Relaxed structures: GaAsO4

In GaAsO4, every Ga atom was replaced by Al or In. Each began in the structure of GaAsO4, and the atoms and the lattice relaxed within its symmetry.

AlAsO4 (P3121), relaxed in PBEsol (Quantum ESPRESSO):
{"group": "P3_121", "cell": {"a": 5.032, "c": 11.328}, "sites": [["Al", "3a", 0, 0.4555, "2/3"], ["As", "3b", 0, 0.4531, "1/6"], ["O", "6c", 0.1007, 0.6982, 0.284], ["O", "6c", 0.1065, 0.7064, 0.7887]]}

InAsO4 (P3121), relaxed in PBEsol (Quantum ESPRESSO):
{"group": "P3_121", "cell": {"a": 5.057, "c": 12.151}, "sites": [["As", "3b", 0, 0.427, "1/6"], ["In", "3a", 0, 0.4404, "2/3"], ["O", "6c", 0.0361, 0.6385, 0.2824], ["O", "6c", 0.0706, 0.6928, 0.8077]]}

AlAsO4 (P3121), held on the lattice of GaAsO4, relaxed in PBEsol (Quantum ESPRESSO):
{"group": "P3_121", "cell": {"a": 4.988, "c": 11.502}, "sites": [["Al", "3a", 0, 0.4564, "2/3"], ["As", "3b", 0, 0.4533, "1/6"], ["O", "6c", 0.0991, 0.6976, 0.2831], ["O", "6c", 0.1041, 0.7045, 0.7885]]}
